Relaxed structures: YScZr6Cu4

In YScZr6Cu4, every Sc atom was replaced by Ti, Lu or Hf. Each began in the structure of YScZr6Cu4, and the atoms and the lattice relaxed within its symmetry.

YScZr6Cu4 (I4mm), relaxed in r2SCAN:
{"group": "I4mm", "cell": {"a": 4.569, "c": 22.863}, "sites": [["Cu", "2a", 0, 0, 0.3225], ["Cu", "2a", 0, 0, 0.8229], ["Cu", "4b", 0, 0.5, 0.0837], ["Sc", "2a", 0, 0, 0.5006], ["Y", "2a", 0, 0, 0.001], ["Zr", "2a", 0, 0, 0.1562], ["Zr", "2a", 0, 0, 0.6549], ["Zr", "4b", 0, 0.5, 0.248], ["Zr", "4b", 0, 0.5, 0.3979]]}

YScZr6Cu4 (I4mm), relaxed in PBEsol:
{"group": "I4mm", "cell": {"a": 4.519, "c": 22.561}, "sites": [["Cu", "2a", 0, 0, 0.3231], ["Cu", "2a", 0, 0, 0.8232], ["Cu", "4b", 0, 0.5, 0.083], ["Sc", "2a", 0, 0, 0.5001], ["Y", "2a", 0, 0, 0.0004], ["Zr", "2a", 0, 0, 0.156], ["Zr", "2a", 0, 0, 0.655], ["Zr", "4b", 0, 0.5, 0.2482], ["Zr", "4b", 0, 0.5, 0.3985]]}

YScZr6Cu4 (I4mm), relaxed in r2SCAN+SOC:
{"group": "I4mm", "cell": {"a": 4.569, "c": 22.862}, "sites": [["Cu", "2a", 0, 0, 0.3225], ["Cu", "2a", 0, 0, 0.8229], ["Cu", "4b", 0, 0.5, 0.0837], ["Sc", "2a", 0, 0, 0.5006], ["Y", "2a", 0, 0, 0.001], ["Zr", "2a", 0, 0, 0.1562], ["Zr", "2a", 0, 0, 0.6549], ["Zr", "4b", 0, 0.5, 0.248], ["Zr", "4b", 0, 0.5, 0.3979]]}

YScZr6Cu4 (I4mm), relaxed in HSE06:
{"group": "I4mm", "cell": {"a": 4.582, "c": 22.989}, "sites": [["Cu", "2a", 0, 0, 0.3235], ["Cu", "2a", 0, 0, 0.8236], ["Cu", "4b", 0, 0.5, 0.0828], ["Sc", "2a", 0, 0, 0.4982], ["Y", "2a", 0, 0, 0.9996], ["Zr", "2a", 0, 0, 0.1576], ["Zr", "2a", 0, 0, 0.6563], ["Zr", "4b", 0, 0.5, 0.2474], ["Zr", "4b", 0, 0.5, 0.3989]]}

YScZr6Cu4 (I4mm), relaxed in HSEsol:
{"group": "I4mm", "cell": {"a": 4.535, "c": 22.739}, "sites": [["Cu", "2a", 0, 0, 0.3236], ["Cu", "2a", 0, 0, 0.8235], ["Cu", "4b", 0, 0.5, 0.0827], ["Sc", "2a", 0, 0, 0.499], ["Y", "2a", 0, 0, 0.9998], ["Zr", "2a", 0, 0, 0.1571], ["Zr", "2a", 0, 0, 0.6559], ["Zr", "4b", 0, 0.5, 0.2477], ["Zr", "4b", 0, 0.5, 0.3988]]}

YTiZr6Cu4 (I4mm), relaxed in PBEsol:
{"group": "I4mm", "cell": {"a": 4.492, "c": 22.272}, "sites": [["Cu", "2a", 0, 0, 0.3256], ["Cu", "2a", 0, 0, 0.827], ["Cu", "4b", 0, 0.5, 0.0778], ["Ti", "2a", 0, 0, 0.4956], ["Y", "2a", 0, 0, 0.0018], ["Zr", "2a", 0, 0, 0.1551], ["Zr", "2a", 0, 0, 0.6524], ["Zr", "4b", 0, 0.5, 0.2492], ["Zr", "4b", 0, 0.5, 0.4028]]}

YTiZr6Cu4 (I4mm), relaxed in HSE06:
{"group": "I4mm", "cell": {"a": 4.54, "c": 22.792}, "sites": [["Cu", "2a", 0, 0, 0.3258], ["Cu", "2a", 0, 0, 0.8269], ["Cu", "4b", 0, 0.5, 0.078], ["Ti", "2a", 0, 0, 0.4927], ["Y", "2a", 0, 0, 0.0015], ["Zr", "2a", 0, 0, 0.1566], ["Zr", "2a", 0, 0, 0.654], ["Zr", "4b", 0, 0.5, 0.248], ["Zr", "4b", 0, 0.5, 0.4038]]}

YTiZr6Cu4 (I4mm), relaxed in HSEsol:
{"group": "I4mm", "cell": {"a": 4.497, "c": 22.52}, "sites": [["Cu", "2a", 0, 0, 0.3259], ["Cu", "2a", 0, 0, 0.827], ["Cu", "4b", 0, 0.5, 0.0776], ["Ti", "2a", 0, 0, 0.4937], ["Y", "2a", 0, 0, 0.0017], ["Zr", "2a", 0, 0, 0.1562], ["Zr", "2a", 0, 0, 0.6535], ["Zr", "4b", 0, 0.5, 0.2483], ["Zr", "4b", 0, 0.5, 0.4038]]}

YLuZr6Cu4 (I4mm), relaxed in PBEsol:
{"group": "I4mm", "cell": {"a": 4.551, "c": 22.585}, "sites": [["Cu", "2a", 0, 0, 0.3218], ["Cu", "2a", 0, 0, 0.8219], ["Cu", "4b", 0, 0.5, 0.0857], ["Lu", "2a", 0, 0, 0.5], ["Y", "2a", 0, 0, 0.0004], ["Zr", "2a", 0, 0, 0.1565], ["Zr", "2a", 0, 0, 0.656], ["Zr", "4b", 0, 0.5, 0.2479], ["Zr", "4b", 0, 0.5, 0.3967]]}

YLuZr6Cu4 (I4mm), relaxed in HSE06:
{"group": "I4mm", "cell": {"a": 4.616, "c": 23.035}, "sites": [["Cu", "2a", 0, 0, 0.322], ["Cu", "2a", 0, 0, 0.8219], ["Cu", "4b", 0, 0.5, 0.0861], ["Lu", "2a", 0, 0, 0.4986], ["Y", "2a", 0, 0, 0.9996], ["Zr", "2a", 0, 0, 0.1579], ["Zr", "2a", 0, 0, 0.6574], ["Zr", "4b", 0, 0.5, 0.2471], ["Zr", "4b", 0, 0.5, 0.3967]]}

YLuZr6Cu4 (I4mm), relaxed in HSEsol:
{"group": "I4mm", "cell": {"a": 4.568, "c": 22.788}, "sites": [["Cu", "2a", 0, 0, 0.322], ["Cu", "2a", 0, 0, 0.8219], ["Cu", "4b", 0, 0.5, 0.086], ["Lu", "2a", 0, 0, 0.4991], ["Y", "2a", 0, 0, 0.9999], ["Zr", "2a", 0, 0, 0.1575], ["Zr", "2a", 0, 0, 0.657], ["Zr", "4b", 0, 0.5, 0.2473], ["Zr", "4b", 0, 0.5, 0.3967]]}

YHfZr6Cu4 (I4mm), relaxed in PBEsol:
{"group": "I4mm", "cell": {"a": 4.533, "c": 22.289}, "sites": [["Cu", "2a", 0, 0, 0.3238], ["Cu", "2a", 0, 0, 0.8253], ["Cu", "4b", 0, 0.5, 0.0807], ["Hf", "2a", 0, 0, 0.497], ["Y", "2a", 0, 0, 0.0013], ["Zr", "2a", 0, 0, 0.1557], ["Zr", "2a", 0, 0, 0.6539], ["Zr", "4b", 0, 0.5, 0.2488], ["Zr", "4b", 0, 0.5, 0.4006]]}

YHfZr6Cu4 (I4mm), relaxed in r2SCAN+SOC:
{"group": "I4mm", "cell": {"a": 4.575, "c": 22.606}, "sites": [["Cu", "2a", 0, 0, 0.3236], ["Cu", "2a", 0, 0, 0.8252], ["Cu", "4b", 0, 0.5, 0.0806], ["Hf", "2a", 0, 0, 0.497], ["Y", "2a", 0, 0, 0.0016], ["Zr", "2a", 0, 0, 0.156], ["Zr", "2a", 0, 0, 0.6538], ["Zr", "4b", 0, 0.5, 0.2485], ["Zr", "4b", 0, 0.5, 0.4009]]}

YHfZr6Cu4 (I4mm), relaxed in HSE06:
{"group": "I4mm", "cell": {"a": 4.583, "c": 22.82}, "sites": [["Cu", "2a", 0, 0, 0.3239], ["Cu", "2a", 0, 0, 0.8252], ["Cu", "4b", 0, 0.5, 0.0808], ["Hf", "2a", 0, 0, 0.4951], ["Y", "2a", 0, 0, 0.0008], ["Zr", "2a", 0, 0, 0.1571], ["Zr", "2a", 0, 0, 0.6552], ["Zr", "4b", 0, 0.5, 0.2475], ["Zr", "4b", 0, 0.5, 0.4017]]}

YHfZr6Cu4 (I4mm), relaxed in HSEsol:
{"group": "I4mm", "cell": {"a": 4.54, "c": 22.555}, "sites": [["Cu", "2a", 0, 0, 0.324], ["Cu", "2a", 0, 0, 0.8252], ["Cu", "4b", 0, 0.5, 0.0806], ["Hf", "2a", 0, 0, 0.4958], ["Y", "2a", 0, 0, 0.001], ["Zr", "2a", 0, 0, 0.1566], ["Zr", "2a", 0, 0, 0.6549], ["Zr", "4b", 0, 0.5, 0.2478], ["Zr", "4b", 0, 0.5, 0.4015]]}
